Relaxed structures: Sn2SSeTe2

In Sn2SSeTe2, one Te atom in 8 (site 1 of 2) was replaced by Cl, I or Bi. All runs used one cell of 24 atoms, in which the atoms and the lattice relaxed.

Cl substituting for Te (site 1 of 2) in Sn2SSeTe2 (P3m1), 1 in 8, relaxed in PBE+D3(BJ) (VASP):
{"group": "P3m1", "cell": {"a": 7.843, "c": 12.252}, "sites": [["Cl", "1a", 0, 0, 0.7565], ["S", "1c", "2/3", "1/3", 0.0067], ["S", "3d", 0.1669, 0.3339, 0.0065], ["Se", "1b", "1/3", "2/3", 0.2533], ["Se", "3d", 0.3304, 0.1652, 0.2499], ["Sn", "1a", 0, 0, 0.1193], ["Sn", "1b", "1/3", "2/3", 0.6205], ["Sn", "3d", 0.3445, 0.1722, 0.6252], ["Sn", "3d", 0.5001, 0.0003, 0.1231], ["Te", "1c", "2/3", "1/3", 0.4707], ["Te", "3d", 0.0084, 0.5042, 0.7768], ["Te", "3d", 0.1614, 0.3227, 0.4763]]}

I substituting for Te (site 1 of 2) in Sn2SSeTe2 (P3m1), 1 in 8, relaxed in PBE+D3(BJ) (VASP):
{"group": "P3m1", "cell": {"a": 7.888, "c": 12.323}, "sites": [["I", "1a", 0, 0, 0.7805], ["S", "1c", "2/3", "1/3", 0.0106], ["S", "3d", 0.1682, 0.3363, 0.0108], ["Se", "1b", "1/3", "2/3", 0.255], ["Se", "3d", 0.3305, 0.1652, 0.2513], ["Sn", "1a", 0, 0, 0.1227], ["Sn", "1b", "1/3", "2/3", 0.6211], ["Sn", "3d", 0.3466, 0.1733, 0.6177], ["Sn", "3d", 0.5001, 0.0001, 0.1256], ["Te", "1c", "2/3", "1/3", 0.4638], ["Te", "3d", 0.0017, 0.5008, 0.7703], ["Te", "3d", 0.1642, 0.3285, 0.473]]}

Bi substituting for Te (site 1 of 2) in Sn2SSeTe2 (P3m1), 1 in 8, relaxed in PBE+D3(BJ) (VASP):
24
Lattice="7.7969 -0.0144 0.0796 -3.9109 6.7738 0 0.1285 0.0742 12.7339" pbc="T T T"
S 0.083 0.053 0.139
S 3.855 0.066 0.164
S 1.98 3.313 0.164
S 5.816 3.363 0.157
Sn 5.849 1.138 1.591
Sn -0.043 4.496 1.57
Sn 3.906 4.504 1.591
Sn 1.94 1.125 1.673
Se 1.938 5.64 3.118
Se -0.057 2.245 3.172
Se 3.906 2.26 3.204
Se -1.999 5.609 3.172
Te 1.842 3.479 5.916
Te 0.018 6.637 5.916
Te 3.743 6.682 6.045
Te -1.853 3.451 6.147
Sn 3.775 2.184 7.443
Sn 0.041 2.191 7.947
Sn -1.997 5.722 7.947
Sn 1.882 5.608 8.041
Te -0.041 4.498 9.876
Te 5.986 0.998 10.083
Te 3.853 4.693 10.083
Bi 3.153 1.826 10.345
